Relaxed structures: AuCoSn2

Biaxial strain was applied to AuCoSn2 in the (0001) plane. Positive strain is tensile. Indices refer to the conventional cell of the ordered crystal (P3m1). The atoms and the rest of the lattice relaxed, so that the only stress is the imposed one.

AuCoSn2 (P3m1), +0.5% biaxial strain in the (0001) plane, relaxed in r2SCAN (VASP):
{"group": "P3m1", "cell": {"a": 4.129, "c": 15.864}, "sites": [["Au", "1a", 0, 0, 0.1618], ["Au", "1a", 0, 0, 0.494], ["Au", "1a", 0, 0, 0.6777], ["Co", "1a", 0, 0, 0.3294], ["Co", "1a", 0, 0, 0.8433], ["Co", "1a", 0, 0, 0.9936], ["Sn", "1b", "1/3", "2/3", 0.0613], ["Sn", "1b", "1/3", "2/3", 0.3951], ["Sn", "1b", "1/3", "2/3", 0.7789], ["Sn", "1c", "2/3", "1/3", 0.26], ["Sn", "1c", "2/3", "1/3", 0.5855], ["Sn", "1c", "2/3", "1/3", 0.9193]]}

AuCoSn2 (P3m1), +0.5% biaxial strain in the (0001) plane, relaxed in PBEsol (VASP):
{"group": "P3m1", "cell": {"a": 4.103, "c": 15.758}, "sites": [["Au", "1a", 0, 0, 0.1617], ["Au", "1a", 0, 0, 0.4939], ["Au", "1a", 0, 0, 0.6778], ["Co", "1a", 0, 0, 0.3289], ["Co", "1a", 0, 0, 0.8439], ["Co", "1a", 0, 0, 0.9936], ["Sn", "1b", "1/3", "2/3", 0.0622], ["Sn", "1b", "1/3", "2/3", 0.3957], ["Sn", "1b", "1/3", "2/3", 0.7781], ["Sn", "1c", "2/3", "1/3", 0.2593], ["Sn", "1c", "2/3", "1/3", 0.5856], ["Sn", "1c", "2/3", "1/3", 0.9194]]}

AuCoSn2 (P3m1), +1% biaxial strain in the (0001) plane, relaxed in r2SCAN (VASP):
{"group": "P3m1", "cell": {"a": 4.15, "c": 15.795}, "sites": [["Au", "1a", 0, 0, 0.1619], ["Au", "1a", 0, 0, 0.4944], ["Au", "1a", 0, 0, 0.6773], ["Co", "1a", 0, 0, 0.3298], ["Co", "1a", 0, 0, 0.843], ["Co", "1a", 0, 0, 0.9934], ["Sn", "1b", "1/3", "2/3", 0.0612], ["Sn", "1b", "1/3", "2/3", 0.3951], ["Sn", "1b", "1/3", "2/3", 0.7789], ["Sn", "1c", "2/3", "1/3", 0.2602], ["Sn", "1c", "2/3", "1/3", 0.5856], ["Sn", "1c", "2/3", "1/3", 0.9193]]}

AuCoSn2 (P3m1), +1% biaxial strain in the (0001) plane, relaxed in PBEsol (VASP):
{"group": "P3m1", "cell": {"a": 4.123, "c": 15.681}, "sites": [["Au", "1a", 0, 0, 0.1618], ["Au", "1a", 0, 0, 0.4944], ["Au", "1a", 0, 0, 0.6774], ["Co", "1a", 0, 0, 0.3295], ["Co", "1a", 0, 0, 0.8434], ["Co", "1a", 0, 0, 0.9933], ["Sn", "1b", "1/3", "2/3", 0.0622], ["Sn", "1b", "1/3", "2/3", 0.3958], ["Sn", "1b", "1/3", "2/3", 0.778], ["Sn", "1c", "2/3", "1/3", 0.2595], ["Sn", "1c", "2/3", "1/3", 0.5856], ["Sn", "1c", "2/3", "1/3", 0.9193]]}

AuCoSn2 (P3m1), +1.5% biaxial strain in the (0001) plane, relaxed in r2SCAN (VASP):
{"group": "P3m1", "cell": {"a": 4.17, "c": 15.739}, "sites": [["Au", "1a", 0, 0, 0.162], ["Au", "1a", 0, 0, 0.4946], ["Au", "1a", 0, 0, 0.6771], ["Co", "1a", 0, 0, 0.33], ["Co", "1a", 0, 0, 0.8429], ["Co", "1a", 0, 0, 0.9932], ["Sn", "1b", "1/3", "2/3", 0.0611], ["Sn", "1b", "1/3", "2/3", 0.395], ["Sn", "1b", "1/3", "2/3", 0.7789], ["Sn", "1c", "2/3", "1/3", 0.2603], ["Sn", "1c", "2/3", "1/3", 0.5856], ["Sn", "1c", "2/3", "1/3", 0.9193]]}

AuCoSn2 (P3m1), +1.5% biaxial strain in the (0001) plane, relaxed in PBEsol (VASP):
{"group": "P3m1", "cell": {"a": 4.144, "c": 15.62}, "sites": [["Au", "1a", 0, 0, 0.1619], ["Au", "1a", 0, 0, 0.4946], ["Au", "1a", 0, 0, 0.6771], ["Co", "1a", 0, 0, 0.3298], ["Co", "1a", 0, 0, 0.8432], ["Co", "1a", 0, 0, 0.9932], ["Sn", "1b", "1/3", "2/3", 0.0621], ["Sn", "1b", "1/3", "2/3", 0.3957], ["Sn", "1b", "1/3", "2/3", 0.778], ["Sn", "1c", "2/3", "1/3", 0.2596], ["Sn", "1c", "2/3", "1/3", 0.5856], ["Sn", "1c", "2/3", "1/3", 0.9193]]}

AuCoSn2 (P3m1), +1.5% biaxial strain in the (0001) plane, other dimensions held, relaxed in r2SCAN (VASP):
{"group": "P3m1", "cell": {"a": 4.17, "c": 15.954}, "sites": [["Au", "1a", 0, 0, 0.1617], ["Au", "1a", 0, 0, 0.4937], ["Au", "1a", 0, 0, 0.678], ["Co", "1a", 0, 0, 0.3292], ["Co", "1a", 0, 0, 0.8438], ["Co", "1a", 0, 0, 0.9934], ["Sn", "1b", "1/3", "2/3", 0.0609], ["Sn", "1b", "1/3", "2/3", 0.3945], ["Sn", "1b", "1/3", "2/3", 0.7795], ["Sn", "1c", "2/3", "1/3", 0.2603], ["Sn", "1c", "2/3", "1/3", 0.5855], ["Sn", "1c", "2/3", "1/3", 0.9195]]}

AuCoSn2 (P3m1), +1.5% biaxial strain in the (0001) plane, other dimensions held, relaxed in PBEsol (VASP):
{"group": "P3m1", "cell": {"a": 4.144, "c": 15.855}, "sites": [["Au", "1a", 0, 0, 0.1615], ["Au", "1a", 0, 0, 0.4936], ["Au", "1a", 0, 0, 0.6782], ["Co", "1a", 0, 0, 0.3287], ["Co", "1a", 0, 0, 0.8444], ["Co", "1a", 0, 0, 0.9933], ["Sn", "1b", "1/3", "2/3", 0.0619], ["Sn", "1b", "1/3", "2/3", 0.3952], ["Sn", "1b", "1/3", "2/3", 0.7786], ["Sn", "1c", "2/3", "1/3", 0.2594], ["Sn", "1c", "2/3", "1/3", 0.5856], ["Sn", "1c", "2/3", "1/3", 0.9195]]}
